Relaxed structures: ScGeSb3Te7

In ScGeSb3Te7, one Sb atom in 9 (site 3 of 3) was replaced by Si or Zn. All runs used one cell of 36 atoms, in which the atoms and the lattice relaxed.

ScGeSb3Te7 (P3m1), relaxed in vdW-DF2 (VASP):
{"group": "P3m1", "cell": {"a": 4.451, "c": 25.114}, "sites": [["Ge", "1a", 0, 0, 0.4986], ["Sb", "1b", "1/3", "2/3", 0.6541], ["Sb", "1b", "1/3", "2/3", 0.9182], ["Sb", "1c", "2/3", "1/3", 0.0865], ["Sc", "1c", "2/3", "1/3", 0.3458], ["Te", "1a", 0, 0, 0.2874], ["Te", "1a", 0, 0, 0.7224], ["Te", "1a", 0, 0, 0.9997], ["Te", "1b", "1/3", "2/3", 0.1552], ["Te", "1b", "1/3", "2/3", 0.4193], ["Te", "1c", "2/3", "1/3", 0.5655], ["Te", "1c", "2/3", "1/3", 0.8474]]}

Si substituting for Sb (site 3 of 3) in ScGeSb3Te7 (P3m1), 1 in 9, spin-polarized, relaxed in r2SCAN+rVV10 (our DFT code):
{"group": "P31m", "cell": {"a": 7.284, "c": 24.016}, "sites": [["Ge", "3c", 0, 0.3337, 0.5], ["Sb", "1a", 0, 0, 0.3449], ["Sb", "2b", "1/3", "2/3", 0.0812], ["Sb", "2b", "1/3", "2/3", 0.3461], ["Sb", "3c", 0, 0.663, 0.9181], ["Sc", "3c", 0, 0.6669, 0.6531], ["Si", "1a", 0, 0, 0.0849], ["Te", "1a", 0, 0, 0.5763], ["Te", "1a", 0, 0, 0.8477], ["Te", "2b", "1/3", "2/3", 0.5764], ["Te", "2b", "1/3", "2/3", 0.846], ["Te", "3c", 0, 0.3205, 0.0042], ["Te", "3c", 0, 0.3334, 0.7159], ["Te", "3c", 0, 0.3362, 0.2748], ["Te", "3c", 0, 0.6675, 0.433], ["Te", "3c", 0, 0.6931, 0.1498]]}

Si substituting for Sb (site 3 of 3) in ScGeSb3Te7 (P3m1), 1 in 9, spin-polarized, relaxed in rVV10 (our DFT code):
{"group": "P31m", "cell": {"a": 7.435, "c": 24.078}, "sites": [["Ge", "3c", 0, 0.3332, 0.5003], ["Sb", "1a", 0, 0, 0.3413], ["Sb", "2b", "1/3", "2/3", 0.0819], ["Sb", "2b", "1/3", "2/3", 0.3423], ["Sb", "3c", 0, 0.6626, 0.9155], ["Sc", "3c", 0, 0.6664, 0.6558], ["Si", "1a", 0, 0, 0.0889], ["Te", "1a", 0, 0, 0.5803], ["Te", "1a", 0, 0, 0.8444], ["Te", "2b", "1/3", "2/3", 0.5804], ["Te", "2b", "1/3", "2/3", 0.8428], ["Te", "3c", 0, 0.3219, 0.0041], ["Te", "3c", 0, 0.3331, 0.7187], ["Te", "3c", 0, 0.3364, 0.2703], ["Te", "3c", 0, 0.6676, 0.4324], ["Te", "3c", 0, 0.69, 0.1531]]}

Si substituting for Sb (site 3 of 3) in ScGeSb3Te7 (P3m1), 1 in 9, spin-polarized, relaxed in vdW-DF2 (VASP):
{"group": "P31m", "cell": {"a": 7.662, "c": 25.119}, "sites": [["Ge", "3c", 0, 0.3324, 0.5009], ["Sb", "1a", 0, 0, 0.3444], ["Sb", "2b", "1/3", "2/3", 0.0777], ["Sb", "2b", "1/3", "2/3", 0.3444], ["Sb", "3c", 0, 0.6628, 0.9146], ["Sc", "3c", 0, 0.6659, 0.6542], ["Si", "1a", 0, 0, 0.099], ["Te", "1a", 0, 0, 0.5805], ["Te", "1a", 0, 0, 0.8454], ["Te", "2b", "1/3", "2/3", 0.5808], ["Te", "2b", "1/3", "2/3", 0.8449], ["Te", "3c", 0, 0.3305, 0.0017], ["Te", "3c", 0, 0.333, 0.7131], ["Te", "3c", 0, 0.3352, 0.2755], ["Te", "3c", 0, 0.6675, 0.4337], ["Te", "3c", 0, 0.6854, 0.1512]]}

Zn substituting for Sb (site 3 of 3) in ScGeSb3Te7 (P3m1), 1 in 9, spin-polarized, relaxed in r2SCAN+rVV10 (our DFT code):
{"group": "P31m", "cell": {"a": 7.295, "c": 24.1}, "sites": [["Ge", "3c", 0, 0.3325, 0.5], ["Sb", "1a", 0, 0, 0.3468], ["Sb", "2b", "1/3", "2/3", 0.0775], ["Sb", "2b", "1/3", "2/3", 0.3462], ["Sb", "3c", 0, 0.6613, 0.9166], ["Sc", "3c", 0, 0.6664, 0.6522], ["Te", "1a", 0, 0, 0.5761], ["Te", "1a", 0, 0, 0.8459], ["Te", "2b", "1/3", "2/3", 0.5761], ["Te", "2b", "1/3", "2/3", 0.8447], ["Te", "3c", 0, 0.323, 0.9986], ["Te", "3c", 0, 0.3315, 0.276], ["Te", "3c", 0, 0.3335, 0.7147], ["Te", "3c", 0, 0.6598, 0.1504], ["Te", "3c", 0, 0.6662, 0.4333], ["Zn", "1a", 0, 0, 0.1168]]}

Zn substituting for Sb (site 3 of 3) in ScGeSb3Te7 (P3m1), 1 in 9, spin-polarized, relaxed in rVV10 (our DFT code):
{"group": "P31m", "cell": {"a": 7.449, "c": 24.098}, "sites": [["Ge", "3c", 0, 0.332, 0.4999], ["Sb", "1a", 0, 0, 0.3425], ["Sb", "2b", "1/3", "2/3", 0.0786], ["Sb", "2b", "1/3", "2/3", 0.3417], ["Sb", "3c", 0, 0.6601, 0.9149], ["Sc", "3c", 0, 0.6661, 0.6549], ["Te", "1a", 0, 0, 0.5798], ["Te", "1a", 0, 0, 0.8436], ["Te", "2b", "1/3", "2/3", 0.5798], ["Te", "2b", "1/3", "2/3", 0.842], ["Te", "3c", 0, 0.3214, 0], ["Te", "3c", 0, 0.3315, 0.2707], ["Te", "3c", 0, 0.3333, 0.7177], ["Te", "3c", 0, 0.6611, 0.1534], ["Te", "3c", 0, 0.6662, 0.4323], ["Zn", "1a", 0, 0, 0.1181]]}

Zn substituting for Sb (site 3 of 3) in ScGeSb3Te7 (P3m1), 1 in 9, spin-polarized, relaxed in vdW-DF2 (VASP):
{"group": "P31m", "cell": {"a": 7.671, "c": 25.202}, "sites": [["Ge", "3c", 0, 0.332, 0.5009], ["Sb", "1a", 0, 0, 0.3453], ["Sb", "2b", "1/3", "2/3", 0.0765], ["Sb", "2b", "1/3", "2/3", 0.3448], ["Sb", "3c", 0, 0.6603, 0.9138], ["Sc", "3c", 0, 0.6659, 0.6534], ["Te", "1a", 0, 0, 0.5803], ["Te", "1a", 0, 0, 0.8442], ["Te", "2b", "1/3", "2/3", 0.5805], ["Te", "2b", "1/3", "2/3", 0.8437], ["Te", "3c", 0, 0.3288, 0.9965], ["Te", "3c", 0, 0.3324, 0.2766], ["Te", "3c", 0, 0.3329, 0.7122], ["Te", "3c", 0, 0.6567, 0.15], ["Te", "3c", 0, 0.6665, 0.4341], ["Zn", "1a", 0, 0, 0.1264]]}
